Relaxed structures: TiMo3Ga2C2

In TiMo3Ga2C2, one Mo atom in 12 (site 2 of 3) was replaced by Mn, Nb or W. All runs used one cell of 32 atoms, in which the atoms and the lattice relaxed.

TiMo3Ga2C2 (P3m1), relaxed in PBEsol:
{"group": "P3m1", "cell": {"a": 3.026, "c": 13.106}, "sites": [["C", "1c", "2/3", "1/3", 0.0867], ["C", "1c", "2/3", "1/3", 0.5868], ["Ga", "1a", 0, 0, 0.3374], ["Ga", "1b", "1/3", "2/3", 0.8367], ["Mo", "1a", 0, 0, 0.6757], ["Mo", "1b", "1/3", "2/3", 0.1761], ["Mo", "1b", "1/3", "2/3", 0.4972], ["Ti", "1a", 0, 0, 0.0003]]}

TiMo3Ga2C2 (P3m1), relaxed in HSE06:
{"group": "P3m1", "cell": {"a": 3.034, "c": 13.111}, "sites": [["C", "1c", "2/3", "1/3", 0.0869], ["C", "1c", "2/3", "1/3", 0.5866], ["Ga", "1a", 0, 0, 0.338], ["Ga", "1b", "1/3", "2/3", 0.8356], ["Mo", "1a", 0, 0, 0.6744], ["Mo", "1b", "1/3", "2/3", 0.176], ["Mo", "1b", "1/3", "2/3", 0.498], ["Ti", "1a", 0, 0, 0.0014]]}

TiMo3Ga2C2 (P3m1), relaxed in HISS:
{"group": "P3m1", "cell": {"a": 3.023, "c": 13.05}, "sites": [["C", "1c", "2/3", "1/3", 0.4134], ["C", "1c", "2/3", "1/3", 0.9134], ["Ga", "1a", 0, 0, 0.6619], ["Ga", "1b", "1/3", "2/3", 0.1645], ["Mo", "1a", 0, 0, 0.3256], ["Mo", "1b", "1/3", "2/3", 0.5019], ["Mo", "1b", "1/3", "2/3", 0.8239], ["Ti", "1a", 0, 0, 0.9985]]}

Mn substituting for Mo (site 2 of 3) in TiMo3Ga2C2 (P3m1), 1 in 12, spin-polarized, relaxed in PBEsol:
{"group": "P3m1", "cell": {"a": 6.044, "c": 13.059}, "sites": [["C", "1c", "2/3", "1/3", 0.0877], ["C", "1c", "2/3", "1/3", 0.5848], ["C", "3d", 0.1607, 0.3214, 0.5833], ["C", "3d", 0.1669, 0.3338, 0.087], ["Ga", "1a", 0, 0, 0.8362], ["Ga", "1b", "1/3", "2/3", 0.3383], ["Ga", "3d", 0.0018, 0.5009, 0.836], ["Ga", "3d", 0.3235, 0.1618, 0.3399], ["Mn", "1a", 0, 0, 0.5012], ["Mo", "1a", 0, 0, 0.1763], ["Mo", "1b", "1/3", "2/3", 0.6731], ["Mo", "3d", 0.0012, 0.5006, 0.1774], ["Mo", "3d", 0.0066, 0.5033, 0.4984], ["Mo", "3d", 0.3312, 0.1656, 0.6744], ["Ti", "1b", "1/3", "2/3", 0.0001], ["Ti", "3d", 0.3337, 0.1669, 0.0003]]}

Mn substituting for Mo (site 2 of 3) in TiMo3Ga2C2 (P3m1), 1 in 12, spin-polarized, relaxed in r2SCAN:
{"group": "P3m1", "cell": {"a": 6.089, "c": 13.136}, "sites": [["C", "1c", "2/3", "1/3", 0.0872], ["C", "1c", "2/3", "1/3", 0.5854], ["C", "3d", 0.1616, 0.3232, 0.5845], ["C", "3d", 0.1665, 0.3331, 0.0869], ["Ga", "1a", 0, 0, 0.8358], ["Ga", "1b", "1/3", "2/3", 0.3389], ["Ga", "3d", 0.001, 0.5005, 0.8361], ["Ga", "3d", 0.3295, 0.1648, 0.3385], ["Mn", "1a", 0, 0, 0.4963], ["Mo", "1a", 0, 0, 0.1771], ["Mo", "1b", "1/3", "2/3", 0.6742], ["Mo", "3d", 0.0012, 0.5006, 0.1769], ["Mo", "3d", 0.0077, 0.5039, 0.4994], ["Mo", "3d", 0.3301, 0.1651, 0.6749], ["Ti", "1b", "1/3", "2/3", 0.0003], ["Ti", "3d", 0.3334, 0.1667, 0.0003]]}

Mn substituting for Mo (site 2 of 3) in TiMo3Ga2C2 (P3m1), 1 in 12, spin-polarized, relaxed in HSE06 (doubtful):
{"group": "P3m1", "cell": {"a": 6.061, "c": 13.159}, "sites": [["C", "1c", "2/3", "1/3", 0.0868], ["C", "1c", "2/3", "1/3", 0.5861], ["C", "3d", 0.1629, 0.3257, 0.5861], ["C", "3d", 0.1661, 0.3321, 0.0865], ["Ga", "1a", 0, 0, 0.8351], ["Ga", "1b", "1/3", "2/3", 0.3398], ["Ga", "3d", 0.0005, 0.5003, 0.8361], ["Ga", "3d", 0.3355, 0.1677, 0.337], ["Mn", "1a", 0, 0, 0.4937], ["Mo", "1a", 0, 0, 0.1766], ["Mo", "1b", "1/3", "2/3", 0.6742], ["Mo", "3d", 0.0019, 0.5009, 0.1752], ["Mo", "3d", 0.0084, 0.5042, 0.5014], ["Mo", "3d", 0.3289, 0.1645, 0.6745], ["Ti", "1b", "1/3", "2/3", 0.0013], ["Ti", "3d", 0.3332, 0.1666, 0.0013]]}

Mn substituting for Mo (site 2 of 3) in TiMo3Ga2C2 (P3m1), 1 in 12, spin-polarized, relaxed in HISS (doubtful):
{"group": "P3m1", "cell": {"a": 6.038, "c": 13.113}, "sites": [["C", "1c", "2/3", "1/3", 0.0863], ["C", "1c", "2/3", "1/3", 0.5866], ["C", "3d", 0.1635, 0.327, 0.5868], ["C", "3d", 0.166, 0.332, 0.086], ["Ga", "1a", 0, 0, 0.835], ["Ga", "1b", "1/3", "2/3", 0.34], ["Ga", "3d", 0.3381, 0.1691, 0.3366], ["Ga", "3d", 0.5002, 0.0003, 0.8362], ["Mn", "1a", 0, 0, 0.4919], ["Mo", "1a", 0, 0, 0.1769], ["Mo", "1b", "1/3", "2/3", 0.6751], ["Mo", "3d", 0.0017, 0.5009, 0.1749], ["Mo", "3d", 0.0084, 0.5042, 0.502], ["Mo", "3d", 0.3284, 0.1642, 0.6745], ["Ti", "1b", "1/3", "2/3", 0.0014], ["Ti", "3d", 0.3332, 0.1666, 0.0012]]}

Nb substituting for Mo (site 2 of 3) in TiMo3Ga2C2 (P3m1), 1 in 12, relaxed in PBEsol:
{"group": "P3m1", "cell": {"a": 6.068, "c": 13.115}, "sites": [["C", "1c", "2/3", "1/3", 0.0858], ["C", "1c", "2/3", "1/3", 0.5877], ["C", "3d", 0.1659, 0.3317, 0.0866], ["C", "3d", 0.1667, 0.3333, 0.5883], ["Ga", "1a", 0, 0, 0.8369], ["Ga", "1b", "1/3", "2/3", 0.3376], ["Ga", "3d", 0.0004, 0.5002, 0.8371], ["Ga", "3d", 0.3437, 0.1719, 0.3356], ["Mo", "1a", 0, 0, 0.1779], ["Mo", "1b", "1/3", "2/3", 0.6756], ["Mo", "3d", 0.3336, 0.1668, 0.6764], ["Mo", "3d", 0.5, 0.0001, 0.4983], ["Mo", "3d", 0.5002, 0.0004, 0.1748], ["Nb", "1a", 0, 0, 0.4942], ["Ti", "1b", "1/3", "2/3", 0.0003], ["Ti", "3d", 0.3328, 0.1664, 0.0001]]}

Nb substituting for Mo (site 2 of 3) in TiMo3Ga2C2 (P3m1), 1 in 12, relaxed in r2SCAN:
{"group": "P3m1", "cell": {"a": 6.113, "c": 13.149}, "sites": [["C", "1c", "2/3", "1/3", 0.0858], ["C", "1c", "2/3", "1/3", 0.5875], ["C", "3d", 0.1658, 0.3315, 0.0867], ["C", "3d", 0.1664, 0.3328, 0.5882], ["Ga", "1a", 0, 0, 0.8364], ["Ga", "1b", "1/3", "2/3", 0.3378], ["Ga", "3d", 0.0008, 0.5004, 0.8366], ["Ga", "3d", 0.345, 0.1725, 0.3358], ["Mo", "1a", 0, 0, 0.1787], ["Mo", "1b", "1/3", "2/3", 0.6755], ["Mo", "3d", 0.0001, 0.5001, 0.4981], ["Mo", "3d", 0.3338, 0.1669, 0.6765], ["Mo", "3d", 0.5003, 0.0006, 0.1751], ["Nb", "1a", 0, 0, 0.4938], ["Ti", "1b", "1/3", "2/3", 0.0004], ["Ti", "3d", 0.3327, 0.1664, 0.0002]]}

Nb substituting for Mo (site 2 of 3) in TiMo3Ga2C2 (P3m1), 1 in 12, relaxed in HSE06:
{"group": "P3m1", "cell": {"a": 6.08, "c": 13.136}, "sites": [["C", "1c", "2/3", "1/3", 0.086], ["C", "1c", "2/3", "1/3", 0.5875], ["C", "3d", 0.1657, 0.3313, 0.0867], ["C", "3d", 0.1664, 0.3328, 0.5882], ["Ga", "1a", 0, 0, 0.8359], ["Ga", "1b", "1/3", "2/3", 0.3381], ["Ga", "3d", 0.0008, 0.5004, 0.836], ["Ga", "3d", 0.3445, 0.1723, 0.336], ["Mo", "1a", 0, 0, 0.1779], ["Mo", "1b", "1/3", "2/3", 0.6744], ["Mo", "3d", 0.0003, 0.5001, 0.4992], ["Mo", "3d", 0.3335, 0.1667, 0.6754], ["Mo", "3d", 0.5002, 0.0003, 0.1745], ["Nb", "1a", 0, 0, 0.4949], ["Ti", "1b", "1/3", "2/3", 0.0014], ["Ti", "3d", 0.3328, 0.1664, 0.0012]]}

W substituting for Mo (site 2 of 3) in TiMo3Ga2C2 (P3m1), 1 in 12, relaxed in PBEsol:
{"group": "P3m1", "cell": {"a": 6.053, "c": 13.108}, "sites": [["C", "1c", "2/3", "1/3", 0.0867], ["C", "1c", "2/3", "1/3", 0.5873], ["C", "3d", 0.1662, 0.3323, 0.5867], ["C", "3d", 0.1667, 0.3333, 0.0867], ["Ga", "1a", 0, 0, 0.837], ["Ga", "1b", "1/3", "2/3", 0.3372], ["Ga", "3d", 0.0012, 0.5006, 0.8368], ["Ga", "3d", 0.3331, 0.1665, 0.3371], ["Mo", "1a", 0, 0, 0.1759], ["Mo", "1b", "1/3", "2/3", 0.6744], ["Mo", "3d", 0.3341, 0.167, 0.6763], ["Mo", "3d", 0.5002, 0.0003, 0.1762], ["Mo", "3d", 0.5009, 0.0017, 0.4969], ["Ti", "1b", "1/3", "2/3", 0.0006], ["Ti", "3d", 0.3334, 0.1667, 0.0002], ["W", "1a", 0, 0, 0.4977]]}

W substituting for Mo (site 2 of 3) in TiMo3Ga2C2 (P3m1), 1 in 12, relaxed in r2SCAN:
{"group": "P3m1", "cell": {"a": 6.1, "c": 13.134}, "sites": [["C", "1c", "2/3", "1/3", 0.0868], ["C", "1c", "2/3", "1/3", 0.587], ["C", "3d", 0.1659, 0.3317, 0.5865], ["C", "3d", 0.1667, 0.3334, 0.0869], ["Ga", "1a", 0, 0, 0.8364], ["Ga", "1b", "1/3", "2/3", 0.3375], ["Ga", "3d", 0.0016, 0.5008, 0.8362], ["Ga", "3d", 0.3324, 0.1662, 0.3375], ["Mo", "1a", 0, 0, 0.1764], ["Mo", "1b", "1/3", "2/3", 0.674], ["Mo", "3d", 0.3346, 0.1673, 0.6762], ["Mo", "3d", 0.5002, 0.0004, 0.1768], ["Mo", "3d", 0.5008, 0.0016, 0.4966], ["Ti", "1b", "1/3", "2/3", 0.0008], ["Ti", "3d", 0.3334, 0.1667, 0.0003], ["W", "1a", 0, 0, 0.498]]}

W substituting for Mo (site 2 of 3) in TiMo3Ga2C2 (P3m1), 1 in 12, relaxed in HSE06:
{"group": "P3m1", "cell": {"a": 6.069, "c": 13.114}, "sites": [["C", "1c", "2/3", "1/3", 0.0868], ["C", "1c", "2/3", "1/3", 0.587], ["C", "3d", 0.1661, 0.3323, 0.5866], ["C", "3d", 0.1667, 0.3333, 0.0869], ["Ga", "1a", 0, 0, 0.8358], ["Ga", "1b", "1/3", "2/3", 0.3378], ["Ga", "3d", 0.001, 0.5005, 0.8356], ["Ga", "3d", 0.3335, 0.1667, 0.3377], ["Mo", "1a", 0, 0, 0.1759], ["Mo", "1b", "1/3", "2/3", 0.6733], ["Mo", "3d", 0.3341, 0.1671, 0.675], ["Mo", "3d", 0.5002, 0.0003, 0.1761], ["Mo", "3d", 0.5007, 0.0014, 0.4977], ["Ti", "1b", "1/3", "2/3", 0.0018], ["Ti", "3d", 0.3334, 0.1667, 0.0014], ["W", "1a", 0, 0, 0.4984]]}

W substituting for Mo (site 2 of 3) in TiMo3Ga2C2 (P3m1), 1 in 12, relaxed in HISS:
{"group": "P3m1", "cell": {"a": 6.047, "c": 13.048}, "sites": [["C", "1c", "2/3", "1/3", 0.0864], ["C", "1c", "2/3", "1/3", 0.5868], ["C", "3d", 0.1661, 0.3321, 0.5867], ["C", "3d", 0.1666, 0.3332, 0.0866], ["Ga", "1a", 0, 0, 0.8358], ["Ga", "1b", "1/3", "2/3", 0.3378], ["Ga", "3d", 0.0011, 0.5005, 0.8356], ["Ga", "3d", 0.3336, 0.1668, 0.3378], ["Mo", "1a", 0, 0, 0.1759], ["Mo", "1b", "1/3", "2/3", 0.6732], ["Mo", "3d", 0.3346, 0.1673, 0.675], ["Mo", "3d", 0.5003, 0.0006, 0.1761], ["Mo", "3d", 0.5005, 0.0011, 0.4979], ["Ti", "1b", "1/3", "2/3", 0.0019], ["Ti", "3d", 0.3333, 0.1667, 0.0014], ["W", "1a", 0, 0, 0.4984]]}
